Relaxed structures: VTaO4

Films of VTaO4 with (010) faces were cut to different thicknesses. Each has the bulk's composition, and bare surfaces. Indices refer to the conventional cell of the ordered crystal (P21/c). On the tetragonal axes of the simpler crystal in which V and Ta aren't told apart, (010) is of the type {100}. The in-plane lattice was held at the bulk's, and all atoms relaxed.

VTaO4 (P21/c), spin-polarized, relaxed in LDA (SIESTA):
{"group": "P2_1/c", "cell": {"a": 5.486, "b": 4.661, "c": 5.502, "beta": 115.35}, "sites": [["O", "4e", 0.1486, 0.1986, 0.3496], ["O", "4e", 0.3497, 0.7008, 0.6469], ["Ta", "2a", 0, 0, 0], ["V", "2d", 0.5, 0, 0.5]]}

The (010) surface of VTaO4 (P21/c), 4.7 Å film, spin-polarized, relaxed in HSE06 (our DFT code):
12
Lattice="5.5749 0.0593 0 -2.3304 5.068 0 0 0 17.2378" pbc="T T F"
O 0.414 1.528 6.41
O 1.685 4.325 6.481
Ta 5.323 0.146 7.415
V 1.472 2.682 7.492
O 3.298 3.376 8.17
O 1.494 0.821 8.481
O 4.281 0.851 8.757
O 0.511 3.346 9.067
V 4.259 2.712 9.746
Ta 2.536 0.116 9.823
O 3.202 1.557 10.828
O -1.103 4.295 10.757

The (010) surface of VTaO4 (P21/c), 4.7 Å film, spin-polarized, relaxed in PBEsol (our DFT code):
12
Lattice="5.5507 0 0 -2.3736 5.0003 0 0 0 17.2378" pbc="T T F"
O 0.334 1.589 6.408
O 1.62 4.202 6.471
Ta 5.302 0.111 7.398
V 1.446 2.614 7.583
O 3.254 3.235 8.172
O 1.537 0.748 8.401
O 4.313 0.748 8.836
O 0.479 3.235 9.065
V 4.221 2.614 9.655
Ta 2.527 0.111 9.84
O 3.11 1.589 10.83
O -1.155 4.202 10.767

The (010) surface of VTaO4 (P21/c), 4.7 Å film, spin-polarized, relaxed in r2SCAN (our DFT code):
12
Lattice="5.5763 0.045 0 -2.344 5.0673 0 0 0 17.2378" pbc="T T F"
O 0.367 1.569 6.419
O 1.651 4.333 6.498
Ta 5.331 0.139 7.411
V 1.464 2.679 7.524
O 3.298 3.325 8.142
O 1.545 0.781 8.425
O 4.333 0.804 8.812
O 0.51 3.302 9.096
V 4.253 2.702 9.714
Ta 2.543 0.116 9.827
O -1.137 4.31 10.74
O 3.155 1.591 10.819

The (010) surface of VTaO4 (P21/c), 4.7 Å film, spin-polarized, relaxed in LDA (SIESTA):
12
Lattice="5.5013 0.002 0 -2.3505 4.9574 0 0 0 17.2378" pbc="T T F"
O 0.271 1.606 6.448
O 1.596 4.161 6.498
Ta 5.261 0.107 7.42
V 1.448 2.589 7.576
O 3.244 3.205 8.182
O 1.558 0.731 8.353
O 4.308 0.732 8.884
O 0.493 3.204 9.056
V 4.199 2.59 9.662
Ta 2.511 0.106 9.818
O -1.155 4.16 10.74
O 3.022 1.607 10.789

The (010) surface of VTaO4 (P21/c), 7.0 Å film, spin-polarized, relaxed in HSE06 (our DFT code):
18
Lattice="5.5749 0.0593 0 -2.3304 5.068 0 0 0 19.5873" pbc="T T F"
O 0.446 1.449 6.399
O 1.826 4.225 6.499
Ta 5.448 0.068 7.449
V 1.566 2.572 7.475
O 3.361 3.299 8.243
O 1.601 0.673 8.409
O 4.359 0.801 8.809
O 0.474 3.317 8.935
Ta 2.787 0.03 9.794
V -1.165 2.534 9.794
O 2.77 1.81 10.652
O -1.114 4.326 10.778
O 1.644 4.454 11.179
O -0.116 1.829 11.344
V 1.678 2.555 12.112
Ta -2.204 5.059 12.139
O 1.418 0.902 13.088
O 2.798 3.678 13.188

The (010) surface of VTaO4 (P21/c), 7.0 Å film, spin-polarized, relaxed in PBEsol (our DFT code):
18
Lattice="5.5507 0 0 -2.3736 5.0003 0 0 0 19.5873" pbc="T T F"
O 0.394 1.543 6.426
O 1.828 4.077 6.44
Ta 5.446 0.034 7.432
V 1.573 2.528 7.554
O 1.687 0.637 8.307
O 3.314 3.189 8.256
O 4.397 0.727 8.848
O 0.49 3.207 8.904
Ta 2.775 0 9.794
V -1.187 2.5 9.794
O 2.688 1.793 10.683
O -1.22 4.273 10.739
O -0.137 1.811 11.331
O 1.49 4.363 11.28
V 1.604 2.472 12.034
Ta -2.269 4.966 12.155
O 1.349 0.924 13.147
O 2.783 3.457 13.161

The (010) surface of VTaO4 (P21/c), 7.0 Å film, spin-polarized, relaxed in r2SCAN (our DFT code):
18
Lattice="5.5763 0.045 0 -2.344 5.0673 0 0 0 19.5873" pbc="T T F"
O 0.461 1.44 6.374
O 1.787 4.217 6.505
Ta 5.45 0.052 7.443
V 1.549 2.565 7.476
O 3.351 3.269 8.223
O 1.606 0.661 8.401
O 4.372 0.784 8.814
O 0.472 3.291 8.936
Ta 2.788 0.022 9.794
V -1.172 2.534 9.794
O 2.76 1.822 10.651
O -1.14 4.328 10.774
O 1.626 4.451 11.186
O -0.119 1.843 11.364
V 1.683 2.547 12.112
Ta -2.217 5.06 12.145
O 1.445 0.895 13.082
O 2.772 3.673 13.213

The (010) surface of VTaO4 (P21/c), 7.0 Å film, spin-polarized, relaxed in LDA (SIESTA):
18
Lattice="5.5013 0.002 0 -2.3505 4.9574 0 0 0 19.5873" pbc="T T F"
O 0.334 1.573 6.487
O 1.817 4.024 6.472
Ta 5.413 0.033 7.456
V 1.568 2.507 7.569
O 1.706 0.626 8.274
O 3.297 3.156 8.285
O 4.387 0.716 8.871
O 0.5 3.156 8.917
Ta 2.751 0.001 9.794
V -1.175 2.479 9.794
O 2.65 1.804 10.67
O -1.237 4.243 10.716
O -0.146 1.804 11.303
O 1.445 4.334 11.314
V 1.583 2.452 12.019
Ta -2.263 4.926 12.132
O 1.334 0.935 13.115
O 2.817 3.386 13.1

The (010) surface of VTaO4 (P21/c), 9.4 Å film, spin-polarized, relaxed in HSE06 (our DFT code):
24
Lattice="5.5749 0.0593 0 -2.3304 5.068 0 0 0 21.9368" pbc="T T F"
O 0.374 1.508 6.413
O 1.773 4.285 6.486
Ta 5.377 0.118 7.457
V 1.517 2.631 7.458
O 3.327 3.348 8.237
O 1.572 0.753 8.393
O 4.316 0.829 8.83
O 0.451 3.382 8.911
Ta 2.637 0.082 9.797
V 4.386 2.639 9.771
O 2.797 1.809 10.704
O -1.155 4.372 10.749
O 0.01 1.779 11.233
O 1.633 4.402 11.188
Ta 5.424 0.112 12.14
V 1.598 2.609 12.166
O 3.238 3.412 13.026
O 1.528 0.799 13.107
O 4.359 0.783 13.544
O 0.54 3.318 13.7
Ta 2.589 0.089 14.48
V 4.304 2.661 14.479
O 3.162 1.537 15.523
O -1.014 4.255 15.451

The (010) surface of VTaO4 (P21/c), 9.4 Å film, spin-polarized, relaxed in PBEsol (our DFT code):
24
Lattice="5.5507 0 0 -2.3736 5.0003 0 0 0 21.9368" pbc="T T F"
O 0.289 1.603 6.449
O 1.773 4.098 6.422
Ta 5.359 0.078 7.433
V 1.509 2.573 7.557
O 1.634 0.665 8.264
O 3.256 3.234 8.263
O 4.318 0.763 8.844
O 0.443 3.245 8.874
V -1.202 2.568 9.742
Ta 2.626 0.082 9.813
O 2.703 1.784 10.685
O -1.27 4.307 10.724
O 1.505 4.307 11.213
O -0.072 1.784 11.252
Ta 5.401 0.082 12.123
V 1.573 2.568 12.195
O 1.543 0.763 13.093
O 3.218 3.245 13.063
O 4.409 0.665 13.673
O 0.48 3.234 13.674
V 4.284 2.573 14.379
Ta 2.584 0.078 14.504
O 3.064 1.603 15.488
O -1.002 4.098 15.515

The (010) surface of VTaO4 (P21/c), 9.4 Å film, spin-polarized, relaxed in r2SCAN (our DFT code):
24
Lattice="5.5763 0.045 0 -2.344 5.0673 0 0 0 21.9368" pbc="T T F"
O 0.384 1.511 6.39
O 1.739 4.275 6.484
Ta 5.378 0.107 7.443
V 1.504 2.626 7.463
O 3.309 3.32 8.219
O 1.578 0.73 8.376
O 4.327 0.813 8.825
O 0.445 3.35 8.906
Ta 2.64 0.088 9.804
V -1.184 2.589 9.751
O 2.791 1.818 10.689
O -1.174 4.379 10.751
O 0.003 1.795 11.248
O 1.614 4.401 11.186
Ta 5.428 0.111 12.133
V 1.604 2.612 12.186
O 3.233 3.372 13.031
O 1.539 0.791 13.112
O 4.366 0.753 13.561
O 0.521 3.298 13.718
Ta 2.59 0.085 14.494
V 4.292 2.649 14.474
O 3.172 1.533 15.547
O -1.049 4.252 15.452

The (010) surface of VTaO4 (P21/c), 9.4 Å film, spin-polarized, relaxed in LDA (SIESTA):
24
Lattice="5.5013 0.002 0 -2.3505 4.9574 0 0 0 21.9368" pbc="T T F"
O 0.259 1.614 6.5
O 1.748 4.065 6.468
Ta 5.322 0.079 7.47
V 1.505 2.55 7.572
O 1.636 0.657 8.261
O 3.237 3.201 8.286
O 4.296 0.753 8.884
O 0.446 3.211 8.901
Ta 2.607 0.067 9.818
V -1.187 2.541 9.77
O 2.671 1.783 10.674
O -1.285 4.276 10.707
O 1.466 4.277 11.23
O -0.079 1.782 11.263
Ta 5.358 0.068 12.119
V 1.564 2.542 12.167
O 3.196 3.212 13.036
O 1.545 0.752 13.053
O 4.386 0.658 13.676
O 0.487 3.2 13.651
V 4.256 2.551 14.365
Ta 2.571 0.078 14.467
O 3.009 1.615 15.436
O -1.002 4.064 15.469
